Computed properties of Ba2CdO3 (I4/mmm)

This crystal was modelled from Sr2CdO3 (Imm2) by replacing Sr by Ba.

Structure relaxed by r2SCAN in the program VASP. Relaxed separately: the hybrid HSE06 (VASP) and PBEsol (VASP).

Computing times, on virtual CPUs of a shared Intel Xeon server
Method | k-points | One run
r2SCAN (VASP) | 7×7×7 | not given
PBEsol (VASP) | 7×7×7 | not given
MS2 (GPAW) | 7×7×7 | 17 min on 4 CPUs
TASK (GPAW) | 7×7×7 | 16 min on 2 CPUs
HSE12 (VASP) | 4×4×4 | not given
HSE06 (VASP) | 4×4×4 | not given
One run is the wall time to compute the 6-atom cell from scratch, at fixed geometry with those k-points, plus any analysis of its bands, orbitals and charges, which differs between methods. Semilocal runs correct the energies, forces and stresses of HSE12 (VASP) and HSE06 (VASP) for a coarse k-mesh, and a single run's time leaves them out.

A machine-learned potential finds that this structure, once disturbed, distorts and gains at least 52 meV per atom. The HSE06 k-mesh is coarse, which can put its gap about 0.05 eV off.

The crystal is tetragonal (I4/mmm). Its primitive cell in extended XYZ format, in Å:
6
Lattice="-3.8301 0 0 0 0 -3.8301 1.9151 -7.7413 -1.9151" pbc="T T T"
O -1.915 0 -1.907
O -1.915 -5.498 -1.907
O 0 -2.243 -3.822
Ba -1.915 -2.416 -1.907
Ba 0 -5.326 -3.822
Cd 0 0 -3.822

Ba has 6 O at 2.42 to 3.08 Å; Cd has 6 O at 2.24 to 2.71 Å.

Band gap (eV): r2SCAN gives 2.06, HSE06 gives 2.86, PBEsol gives 1.61
Formation energy (eV/atom): r2SCAN gives −2.219, HSE06 gives −2.030, PBEsol gives −2.065
Volume per atom (Å³): r2SCAN gives 18.93, HSE06 gives 18.96, PBEsol gives 18.46
Bulk modulus (GPa): r2SCAN gives 65, PBEsol gives 65
Harmonic-mean electron mass (m_e): r2SCAN gives 0.413, HSE06 gives 0.394, PBEsol gives 0.382
Harmonic-mean hole mass (m_e): r2SCAN gives 1.04, HSE06 gives 1.04, PBEsol gives 0.97

In r2SCAN the gap is indirect; the valence edge is mainly O p.

At 0 K, PBEsol finds it unstable, with imaginary vibration at the zone centre (down to 143i cm⁻¹).